Orthorhombic AlHf2NbO8 from first principles

AlHf2NbO8 was modelled from VHf2NbO8 (Cmm2; itself made from VO2 by substitution) by replacing V by Al.

VASP relaxed the cell in PBEsol, with PBE PAW potentials (O, Al, Nb_sv, Hf_pv), a 520 eV cutoff, Gaussian smearing of 0.1 eV. That geometry also served for r2SCAN (Quantum ESPRESSO). A copy was also relaxed with the machine-learned potential PET-OMat-S.

Computing times, on virtual CPUs of a shared server
Method | k-points | One run
PBEsol (VASP) | 7×7×5 | not given
r2SCAN (Quantum ESPRESSO) | 7×7×5 | 4.8 min on 16 CPUs
PET-OMat-S | n/a | under 1 s on 1 CPU
One run is the wall time to compute the 12-atom cell from scratch, at fixed geometry with those k-points, plus any analysis of its bands, orbitals and charges, which differs between methods.

Orthorhombic, Cmm2 (No. 35), with a = 6.588 Å, b = 6.682 Å, c = 6.174 Å
O 4e (0, 0.308, 0.009), 4d (0.197, 0, 0.264), 4e (0, 0.298, 0.489), 4d (0.190, 0, 0.733)
Al 2a (0, 0, 0.499)
Nb 2b (0, 1/2, 0.265)
Hf 2a (0, 0, 0.997), 2b (0, 1/2, 3/4)

Hf has 6 O at 2.04 to 2.10 Å; Nb has 6 O at 1.93 to 2.04 Å; Al has 6 O at 1.91 to 1.99 Å.

Property | Method and value
Band gap (eV) | PBEsol gives 2.50, r2SCAN gives 2.98
Formation energy (eV/atom) | PBEsol gives −3.242
Volume per atom (Å³) | PBEsol gives 11.32, PET-OMat-S gives 11.73
Bulk modulus (GPa) | PET-OMat-S gives 198
Harmonic-mean hole mass (m_e) | PBEsol gives 1.93

In PBEsol the gap is direct; the valence edge is mainly O p; the conduction edge is mainly Nb d.

At 0 K, PET-OMat-S finds no imaginary vibration in a supercell of 48 atoms.